Relaxed structures: PdReSe4

In PdReSe4 at 0.5 GPa, every Pd atom was replaced by Ge, Pt or Pb. Each began in the structure of PdReSe4, and the atoms and the lattice relaxed at 0.5 GPa within its symmetry.

PtReSe4 (P3m1), at 0.5 GPa, spin-polarized, relaxed in rev-vdW-DF2 (VASP):
{"group": "P3m1", "cell": {"a": 3.614, "c": 11.304}, "sites": [["Pt", "1c", "2/3", "1/3", 0.625], ["Re", "1a", 0, 0, 0.1254], ["Se", "1a", 0, 0, 0.7474], ["Se", "1b", "1/3", "2/3", 0.5017], ["Se", "1b", "1/3", "2/3", 0.9953], ["Se", "1c", "2/3", "1/3", 0.2553]]}
